Relaxed structures: YFe2SiP

In YFe2SiP, one Fe atom in 10 was replaced by Ni or Pt. All runs used one cell of 25 atoms, in which the atoms and the lattice relaxed.

YFe2SiP (I4mm), relaxed in PBEsol:
{"group": "I4mm", "cell": {"a": 3.845, "c": 9.383}, "sites": [["Fe", "4b", 0, 0.5, 0.2452], ["P", "2a", 0, 0, 0.6338], ["Si", "2a", 0, 0, 0.3681], ["Y", "2a", 0, 0, 0.0008]]}

Ni substituting for Fe in YFe2SiP (I4mm), 1 in 10, relaxed in r2SCAN:
25
Lattice="-1.9286 5.7851 4.7478 -5.786 -1.9284 4.7478 1.9286 -5.7851 4.7478" pbc="T T T"
Fe 0.008 -1.924 2.332
Fe -1.929 0 2.331
Y -1.935 -1.93 4.746
Y -1.922 1.93 4.746
Y -5.782 -1.934 4.768
P -3.857 -3.857 6.032
P -0.008 -3.852 6.036
P -3.904 0 5.982
P -3.849 3.852 6.036
Fe -1.937 -3.861 7.08
Fe -3.835 -1.905 7.079
Fe -0.023 -1.904 7.079
Fe -5.792 0.007 7.078
Ni -1.929 0 7.108
Fe -3.835 1.904 7.079
Si -1.934 -5.791 8.217
Si -5.781 -1.922 8.217
Si -5.786 1.928 8.219
Si -1.929 -1.971 8.264
Si -1.929 1.971 8.264
Y -3.857 -3.857 9.505
Y -3.862 0.005 9.515
P -5.739 -1.928 10.73
Fe -3.851 -1.935 11.826
Fe -5.808 -0.023 11.827

Ni substituting for Fe in YFe2SiP (I4mm), 1 in 10, relaxed in PBEsol:
25
Lattice="-1.9168 5.7485 4.7218 -5.7502 -1.9161 4.7218 1.9168 -5.7485 4.7218" pbc="T T T"
Y 0.002 -0.005 0.019
Fe 0.007 -1.913 2.316
Fe -1.917 0 2.316
Y -1.923 -1.917 4.722
Y -1.911 1.917 4.722
P -3.875 0 5.939
P -3.833 -3.832 5.983
P -0.007 -3.827 5.99
P -3.826 3.827 5.99
Fe -1.924 -3.836 7.038
Fe -3.813 -1.895 7.036
Fe -0.02 -1.893 7.037
Fe -5.755 0.007 7.035
Fe -3.813 1.893 7.037
Ni -1.917 0 7.064
Si -1.922 -5.754 8.191
Si -1.917 -1.955 8.235
Si -5.745 -1.91 8.191
Si -5.75 1.916 8.196
Si -1.916 1.955 8.235
Y -3.833 -3.832 9.453
Y -3.836 0.005 9.463
P -5.709 -1.916 10.661
Fe -3.829 -1.923 11.757
Fe -5.771 -0.021 11.758

Pt substituting for Fe in YFe2SiP (I4mm), 1 in 10, relaxed in r2SCAN:
25
Lattice="-1.9451 5.8234 4.7527 -5.8354 -1.9412 4.7527 1.9451 -5.8234 4.7527" pbc="T T T"
Fe 0.009 -1.922 2.324
Fe -1.945 0 2.336
Y -1.961 -1.953 4.742
Y -1.929 1.953 4.742
Y -5.82 -1.953 4.778
P -3.89 -3.882 6.038
P -0.013 -3.878 6.045
P -4.022 0.002 5.963
P -3.877 3.878 6.045
Fe -1.954 -3.901 7.076
Fe -3.883 -1.929 7.081
Fe -0.01 -1.929 7.086
Fe -5.863 0.006 7.093
Pt -1.945 0 7.14
Fe -3.88 1.929 7.086
Si -1.951 -5.83 8.221
Si -5.829 -1.935 8.221
Si -5.835 1.941 8.225
Si -1.948 -2.059 8.297
Si -1.943 2.059 8.297
Y -3.89 -3.882 9.517
Y -3.906 0.012 9.531
P -5.704 -1.944 10.716
Fe -3.863 -1.947 11.846
Fe -5.842 -0.013 11.834

Pt substituting for Fe in YFe2SiP (I4mm), 1 in 10, relaxed in PBEsol:
25
Lattice="-1.933 5.7854 4.7284 -5.7988 -1.9285 4.7284 1.933 -5.7854 4.7284" pbc="T T T"
Fe 0.009 -1.911 2.307
Fe -1.933 0 2.322
Y -1.948 -1.938 4.72
Y -1.917 1.938 4.72
Y -5.788 -1.939 4.752
P -3.994 0.003 5.922
P -3.866 -3.857 5.992
P -0.012 -3.852 6.004
P -3.854 3.852 6.004
Fe -1.942 -3.875 7.036
Fe -3.86 -1.916 7.04
Fe -0.009 -1.916 7.047
Fe -3.857 1.916 7.047
Fe -5.826 0.006 7.056
Pt -1.933 0 7.097
Si -1.94 -5.79 8.196
Si -5.792 -1.924 8.196
Si -5.799 1.929 8.205
Si -1.936 -2.045 8.271
Si -1.93 2.045 8.271
Y -3.866 -3.857 9.469
Y -3.876 0.011 9.48
P -5.671 -1.931 10.65
Fe -3.838 -1.934 11.784
Fe -5.805 -0.013 11.768
